Relaxed structures: HfWO4

Films of HfWO4 with (110) faces were cut to different thicknesses. Each has the bulk's composition, and bare surfaces. Indices refer to the conventional cell of the ordered crystal (I41md). On the tetragonal axes of the simpler crystal in which Hf and W aren't told apart, (110) is of the type {100}. The in-plane lattice was held at the bulk's, and all atoms relaxed.

HfWO4 (I41md), relaxed in r2SCAN+D3(BJ)-ATM:
{"group": "I4_1md", "cell": {"a": 6.824, "c": 6.085}, "sites": [["Hf", "4a", 0, 0, 0.7457], ["O", "8b", 0, 0.282, 0.2684], ["O", "8b", 0, 0.3019, 0.7429], ["W", "4a", 0, 0, 0.2318]]}

The (110) surface of HfWO4 (I41md), 4.8 Å film, relaxed in r2SCAN:
12
Lattice="5.712 0.0043 0 -2.4632 5.1536 0 0 0 17.5025" pbc="T T F"
O -1.167 2.591 6.28
O 1.012 4.557 6.511
W -0.242 3.643 7.457
Hf 3.916 1.127 7.558
O 2.212 0.635 8.481
O 4.015 2.922 8.709
O 5.247 0.345 8.793
O 0.981 3.212 9.022
Hf 2.684 3.703 9.945
W 0.99 1.066 10.045
O 2.244 1.98 10.992
O 0.064 0.014 11.223

The (110) surface of HfWO4 (I41md), 4.8 Å film, relaxed in PBEsol:
12
Lattice="5.6979 -0.0001 0 -2.4611 5.139 0 0 0 17.5025" pbc="T T F"
O -1.077 2.614 6.26
O 1.045 4.586 6.558
Hf 3.907 1.178 7.521
W -0.22 3.64 7.521
O 2.149 0.436 8.471
O 3.907 2.963 8.68
O 5.137 0.393 8.823
O 0.918 3.005 9.032
W 1.01 1.071 9.981
Hf 2.676 3.748 9.981
O 2.276 2.016 10.945
O 0.154 0.045 11.243

The (110) surface of HfWO4 (I41md), 4.8 Å film, relaxed in r2SCAN+D3(BJ)-ATM:
12
Lattice="5.7046 0.0026 0 -2.4615 5.1462 0 0 0 17.5025" pbc="T T F"
O -1.167 2.592 6.276
O 1.022 4.544 6.518
W -0.243 3.639 7.46
Hf 3.91 1.126 7.553
O 2.205 0.624 8.476
O 4.002 2.921 8.706
O 5.233 0.348 8.797
O 0.974 3.197 9.026
Hf 2.679 3.699 9.949
W 0.988 1.066 10.043
O 2.253 1.971 10.985
O 0.063 0.019 11.226

The (110) surface of HfWO4 (I41md), 7.2 Å film, relaxed in r2SCAN:
18
Lattice="5.712 0.0043 0 -2.4632 5.1536 0 0 0 19.9131" pbc="T T F"
O -0.795 2.351 6.444
O 0.747 4.94 6.419
W -0.358 3.84 7.382
Hf 3.642 1.314 7.756
O 3.62 3.236 8.41
O 1.887 0.484 8.465
O 0.572 3.125 8.892
O 4.902 0.563 8.998
W 0.893 1.418 9.957
Hf 2.363 3.751 9.957
O -1.61 4.664 10.915
O 2.571 1.866 11.021
O -0.378 1.911 11.448
O 1.355 4.663 11.503
Hf -0.388 3.853 12.157
W 3.618 1.335 12.531
O 2.464 0.299 13.469
O 4.133 2.807 13.494

The (110) surface of HfWO4 (I41md), 7.2 Å film, relaxed in PBEsol:
18
Lattice="5.6979 -0.0001 0 -2.4611 5.139 0 0 0 19.9131" pbc="T T F"
O 0.705 4.948 6.422
O -0.77 2.324 6.506
W -0.381 3.853 7.43
Hf 3.586 1.327 7.795
O 3.549 3.302 8.333
O 1.8 0.474 8.428
O 0.543 3.136 8.901
O 4.848 0.592 9.051
W 0.888 1.41 9.957
Hf 2.359 3.745 9.957
O -1.56 4.628 10.862
O 2.594 1.844 11.012
O -0.35 1.828 11.485
O 1.446 4.627 11.58
Hf -0.352 3.807 12.118
W 3.639 1.32 12.483
O 2.429 0.309 13.407
O 4.159 2.773 13.491

The (110) surface of HfWO4 (I41md), 7.2 Å film, relaxed in r2SCAN+D3(BJ)-ATM:
18
Lattice="5.7046 0.0026 0 -2.4615 5.1462 0 0 0 19.9131" pbc="T T F"
O -0.795 2.344 6.448
O 0.749 4.932 6.423
W -0.361 3.834 7.384
Hf 3.629 1.315 7.764
O 3.608 3.241 8.402
O 1.873 0.483 8.458
O 0.566 3.124 8.894
O 4.888 0.566 9.007
W 0.892 1.416 9.957
Hf 2.359 3.745 9.957
O -1.601 4.653 10.907
O 2.573 1.86 11.02
O -0.374 1.898 11.455
O 1.365 4.654 11.511
Hf -0.381 3.841 12.149
W 3.614 1.331 12.529
O 2.457 0.295 13.465
O 4.125 2.805 13.49

The (110) surface of HfWO4 (I41md), 9.6 Å film, relaxed in r2SCAN+D3(BJ)-ATM:
24
Lattice="5.7046 0.0026 0 -2.4615 5.1462 0 0 0 22.3237" pbc="T T F"
O -0.725 2.324 6.408
O 0.834 4.851 6.416
W -0.281 3.779 7.4
Hf 3.767 1.245 7.688
O 3.698 3.113 8.449
O 2.019 0.455 8.5
O 5.025 0.482 8.926
O 0.678 3.05 8.887
W 0.97 1.345 9.927
Hf 2.457 3.764 10.007
O -1.54 4.623 10.875
O 2.556 1.86 11.026
O -0.296 1.859 11.298
O 1.312 4.625 11.449
Hf -0.395 3.763 12.316
W 3.822 1.347 12.397
O 2.172 0.481 13.397
O 3.531 3.052 13.436
O 4.871 0.457 13.824
O 0.846 3.112 13.875
Hf 0.915 1.244 14.636
W 2.572 3.78 14.924
O 2.127 2.325 15.915
O -2.018 4.85 15.908
